Relaxed structures: BaMg6Sn2

In BaMg6Sn2, one Mg atom in 24 (14-fold site) was replaced by Li, Al or Ag. All runs used one cell of 36 atoms, in which the atoms and the lattice relaxed.

BaMg6Sn2 (P4/mmm), relaxed in r2SCAN:
{"group": "P4/mmm", "cell": {"a": 4.801, "c": 10.389}, "sites": [["Ba", "1a", 0, 0, 0], ["Mg", "1b", 0, 0, 0.5], ["Mg", "1d", 0.5, 0.5, 0.5], ["Mg", "4i", 0, 0.5, 0.3047], ["Sn", "2h", 0.5, 0.5, 0.1462]]}

BaMg6Sn2 (P4/mmm), relaxed in PBEsol:
{"group": "P4/mmm", "cell": {"a": 4.769, "c": 10.302}, "sites": [["Ba", "1a", 0, 0, 0], ["Mg", "1b", 0, 0, 0.5], ["Mg", "1d", 0.5, 0.5, 0.5], ["Mg", "4i", 0, 0.5, 0.303], ["Sn", "2h", 0.5, 0.5, 0.1433]]}

BaMg6Sn2 (P4/mmm), relaxed in r2SCAN+SOC:
{"group": "P4/mmm", "cell": {"a": 4.796, "c": 10.403}, "sites": [["Ba", "1a", 0, 0, 0], ["Mg", "1b", 0, 0, 0.5], ["Mg", "1d", 0.5, 0.5, 0.5], ["Mg", "4i", 0, 0.5, 0.3046], ["Sn", "2h", 0.5, 0.5, 0.1461]]}

BaMg6Sn2 (P4/mmm), relaxed in HSE06:
{"group": "P4/mmm", "cell": {"a": 4.807, "c": 10.393}, "sites": [["Ba", "1a", 0, 0, 0], ["Mg", "1b", 0, 0, 0.5], ["Mg", "1d", 0.5, 0.5, 0.5], ["Mg", "4i", 0, 0.5, 0.3029], ["Sn", "2h", 0.5, 0.5, 0.1446]]}

Li substituting for Mg (14-fold site) in BaMg6Sn2 (P4/mmm), 1 in 24, relaxed in r2SCAN:
{"group": "I4/mmm", "cell": {"a": 9.589, "c": 20.758}, "sites": [["Ba", "8f", 0.25, 0.25, 0.25], ["Li", "2b", 0, 0, 0.5], ["Mg", "2a", 0, 0, 0], ["Mg", "4c", 0, 0.5, 0], ["Mg", "8h", 0.2478, 0.2478, 0], ["Mg", "16n", 0, 0.2491, 0.404], ["Mg", "16n", 0, 0.2493, 0.0982], ["Sn", "4e", 0, 0, 0.1783], ["Sn", "4e", 0, 0, 0.3247], ["Sn", "8g", 0, 0.5, 0.1764]]}

Li substituting for Mg (14-fold site) in BaMg6Sn2 (P4/mmm), 1 in 24, relaxed in PBEsol:
{"group": "I4/mmm", "cell": {"a": 9.501, "c": 20.67}, "sites": [["Ba", "8f", 0.25, 0.25, 0.25], ["Li", "2b", 0, 0, 0.5], ["Mg", "2a", 0, 0, 0], ["Mg", "4c", 0, 0.5, 0], ["Mg", "8h", 0.2484, 0.2484, 0], ["Mg", "16n", 0, 0.2489, 0.4031], ["Mg", "16n", 0, 0.2493, 0.099], ["Sn", "4e", 0, 0, 0.1799], ["Sn", "4e", 0, 0, 0.3226], ["Sn", "8g", 0, 0.5, 0.1783]]}

Li substituting for Mg (14-fold site) in BaMg6Sn2 (P4/mmm), 1 in 24, relaxed in r2SCAN+SOC:
{"group": "I4/mmm", "cell": {"a": 9.586, "c": 20.757}, "sites": [["Ba", "8f", 0.25, 0.25, 0.25], ["Li", "2b", 0, 0, 0.5], ["Mg", "2a", 0, 0, 0], ["Mg", "4c", 0, 0.5, 0], ["Mg", "8h", 0.2478, 0.2478, 0], ["Mg", "16n", 0, 0.2491, 0.404], ["Mg", "16n", 0, 0.2493, 0.0981], ["Sn", "4e", 0, 0, 0.1783], ["Sn", "4e", 0, 0, 0.3247], ["Sn", "8g", 0, 0.5, 0.1764]]}

Li substituting for Mg (14-fold site) in BaMg6Sn2 (P4/mmm), 1 in 24, relaxed in HSE06:
{"group": "I4/mmm", "cell": {"a": 9.596, "c": 20.782}, "sites": [["Ba", "8f", 0.25, 0.25, 0.25], ["Li", "2b", 0, 0, 0.5], ["Mg", "2a", 0, 0, 0], ["Mg", "4c", 0, 0.5, 0], ["Mg", "8h", 0.248, 0.248, 0], ["Mg", "16n", 0, 0.2492, 0.0992], ["Mg", "16n", 0, 0.2493, 0.4032], ["Sn", "4e", 0, 0, 0.1792], ["Sn", "4e", 0, 0, 0.3241], ["Sn", "8g", 0, 0.5, 0.1772]]}

Al substituting for Mg (14-fold site) in BaMg6Sn2 (P4/mmm), 1 in 24, relaxed in r2SCAN:
{"group": "I4/mmm", "cell": {"a": 9.489, "c": 21.123}, "sites": [["Al", "2b", 0, 0, 0.5], ["Ba", "8f", 0.25, 0.25, 0.25], ["Mg", "2a", 0, 0, 0], ["Mg", "4c", 0, 0.5, 0], ["Mg", "8h", 0.2487, 0.2487, 0.5], ["Mg", "16n", 0, 0.245, 0.4027], ["Mg", "16n", 0, 0.2501, 0.0982], ["Sn", "4e", 0, 0, 0.1775], ["Sn", "4e", 0, 0, 0.3194], ["Sn", "8g", 0, 0.5, 0.177]]}

Al substituting for Mg (14-fold site) in BaMg6Sn2 (P4/mmm), 1 in 24, relaxed in PBEsol:
{"group": "I4/mmm", "cell": {"a": 9.371, "c": 21.195}, "sites": [["Al", "2b", 0, 0, 0.5], ["Ba", "8f", 0.25, 0.25, 0.25], ["Mg", "2a", 0, 0, 0], ["Mg", "4c", 0, 0.5, 0], ["Mg", "8h", 0.2482, 0.2482, 0.5], ["Mg", "16n", 0, 0.2456, 0.4016], ["Mg", "16n", 0, 0.2503, 0.099], ["Sn", "4e", 0, 0, 0.1796], ["Sn", "4e", 0, 0, 0.3178], ["Sn", "8g", 0, 0.5, 0.1795]]}

Al substituting for Mg (14-fold site) in BaMg6Sn2 (P4/mmm), 1 in 24, relaxed in r2SCAN+SOC:
{"group": "I4/mmm", "cell": {"a": 9.478, "c": 21.163}, "sites": [["Al", "2b", 0, 0, 0.5], ["Ba", "8f", 0.25, 0.25, 0.25], ["Mg", "2a", 0, 0, 0], ["Mg", "4c", 0, 0.5, 0], ["Mg", "8h", 0.2485, 0.2485, 0.5], ["Mg", "16n", 0, 0.245, 0.4026], ["Mg", "16n", 0, 0.2502, 0.0982], ["Sn", "4e", 0, 0, 0.1776], ["Sn", "4e", 0, 0, 0.3193], ["Sn", "8g", 0, 0.5, 0.1772]]}

Al substituting for Mg (14-fold site) in BaMg6Sn2 (P4/mmm), 1 in 24, relaxed in HSE06:
{"group": "I4/mmm", "cell": {"a": 9.51, "c": 21.103}, "sites": [["Al", "2b", 0, 0, 0.5], ["Ba", "8f", 0.25, 0.25, 0.25], ["Mg", "2a", 0, 0, 0], ["Mg", "4c", 0, 0.5, 0], ["Mg", "8h", 0.2486, 0.2486, 0.5], ["Mg", "16n", 0, 0.245, 0.4017], ["Mg", "16n", 0, 0.2504, 0.0992], ["Sn", "4e", 0, 0, 0.178], ["Sn", "4e", 0, 0, 0.3188], ["Sn", "8g", 0, 0.5, 0.1779]]}

Ag substituting for Mg (14-fold site) in BaMg6Sn2 (P4/mmm), 1 in 24, relaxed in r2SCAN:
{"group": "I4/mmm", "cell": {"a": 9.546, "c": 20.761}, "sites": [["Ag", "2b", 0, 0, 0.5], ["Ba", "8f", 0.25, 0.25, 0.25], ["Mg", "2a", 0, 0, 0], ["Mg", "4c", 0, 0.5, 0], ["Mg", "8h", 0.2496, 0.2496, 0.5], ["Mg", "16n", 0, 0.2437, 0.4047], ["Mg", "16n", 0, 0.2508, 0.0974], ["Sn", "4e", 0, 0, 0.1764], ["Sn", "4e", 0, 0, 0.3207], ["Sn", "8g", 0, 0.5, 0.1763]]}

Ag substituting for Mg (14-fold site) in BaMg6Sn2 (P4/mmm), 1 in 24, relaxed in PBEsol:
{"group": "I4/mmm", "cell": {"a": 9.456, "c": 20.671}, "sites": [["Ag", "2b", 0, 0, 0.5], ["Ba", "8f", 0.25, 0.25, 0.25], ["Mg", "2a", 0, 0, 0], ["Mg", "4c", 0, 0.5, 0], ["Mg", "8h", 0.2489, 0.2489, 0.5], ["Mg", "16n", 0, 0.2434, 0.404], ["Mg", "16n", 0, 0.251, 0.098], ["Sn", "4e", 0, 0, 0.1777], ["Sn", "4e", 0, 0, 0.3189], ["Sn", "8g", 0, 0.5, 0.1782]]}

Ag substituting for Mg (14-fold site) in BaMg6Sn2 (P4/mmm), 1 in 24, relaxed in r2SCAN+SOC:
{"group": "I4/mmm", "cell": {"a": 9.543, "c": 20.76}, "sites": [["Ag", "2b", 0, 0, 0.5], ["Ba", "8f", 0.25, 0.25, 0.25], ["Mg", "2a", 0, 0, 0], ["Mg", "4c", 0, 0.5, 0], ["Mg", "8h", 0.2495, 0.2495, 0.5], ["Mg", "16n", 0, 0.2437, 0.4047], ["Mg", "16n", 0, 0.2509, 0.0973], ["Sn", "4e", 0, 0, 0.1764], ["Sn", "4e", 0, 0, 0.3207], ["Sn", "8g", 0, 0.5, 0.1764]]}

Ag substituting for Mg (14-fold site) in BaMg6Sn2 (P4/mmm), 1 in 24, relaxed in HSE06:
{"group": "I4/mmm", "cell": {"a": 9.555, "c": 20.8}, "sites": [["Ag", "2b", 0, 0, 0.5], ["Ba", "8f", 0.25, 0.25, 0.25], ["Mg", "2a", 0, 0, 0], ["Mg", "4c", 0, 0.5, 0], ["Mg", "8h", 0.2495, 0.2495, 0.5], ["Mg", "16n", 0, 0.2445, 0.4035], ["Mg", "16n", 0, 0.2509, 0.0983], ["Sn", "4e", 0, 0, 0.1771], ["Sn", "4e", 0, 0, 0.3202], ["Sn", "8g", 0, 0.5, 0.1773]]}
